Relaxed structures: Ti4CN3

Biaxial strain was applied to Ti4CN3 in the (001) plane. Positive strain is tensile. Indices refer to the conventional cell of the ordered crystal (Pmmm). On the cubic axes of the simpler crystal in which C and N aren't told apart, (001) is of the type {110}. The atoms and the rest of the lattice relaxed, so that the only stress is the imposed one.

Ti4CN3 (Pmmm), +1.5% biaxial strain in the (001) plane, relaxed in PBEsol (Quantum ESPRESSO):
{"group": "Pmmm", "cell": {"a": 3.034, "b": 4.281, "c": 5.931}, "sites": [["C", "1e", 0, 0.5, 0], ["N", "1g", 0, 0.5, 0.5], ["N", "2s", 0.5, 0, 0.2524], ["Ti", "1a", 0, 0, 0], ["Ti", "1c", 0, 0, 0.5], ["Ti", "2t", 0.5, 0.5, 0.2478]]}

Ti4CN3 (Pmmm), +3% biaxial strain in the (001) plane, relaxed in PBEsol (Quantum ESPRESSO):
{"group": "Pmmm", "cell": {"a": 3.079, "b": 4.344, "c": 5.884}, "sites": [["C", "1e", 0, 0.5, 0], ["N", "1g", 0, 0.5, 0.5], ["N", "2s", 0.5, 0, 0.2524], ["Ti", "1a", 0, 0, 0], ["Ti", "1c", 0, 0, 0.5], ["Ti", "2t", 0.5, 0.5, 0.2481]]}

Ti4CN3 (Pmmm), +4.5% biaxial strain in the (001) plane, relaxed in PBEsol (Quantum ESPRESSO):
{"group": "Pmmm", "cell": {"a": 3.124, "b": 4.407, "c": 5.844}, "sites": [["C", "1e", 0, 0.5, 0], ["N", "1g", 0, 0.5, 0.5], ["N", "2s", 0.5, 0, 0.2524], ["Ti", "1a", 0, 0, 0], ["Ti", "1c", 0, 0, 0.5], ["Ti", "2t", 0.5, 0.5, 0.2483]]}

Ti4CN3 (Pmmm), +4.5% biaxial strain in the (001) plane, other dimensions held, relaxed in PBEsol (Quantum ESPRESSO):
{"group": "Pmmm", "cell": {"a": 3.124, "b": 4.407, "c": 5.987}, "sites": [["C", "1e", 0, 0.5, 0], ["N", "1g", 0, 0.5, 0.5], ["N", "2s", 0.5, 0, 0.2527], ["Ti", "1a", 0, 0, 0], ["Ti", "1c", 0, 0, 0.5], ["Ti", "2t", 0.5, 0.5, 0.2475]]}
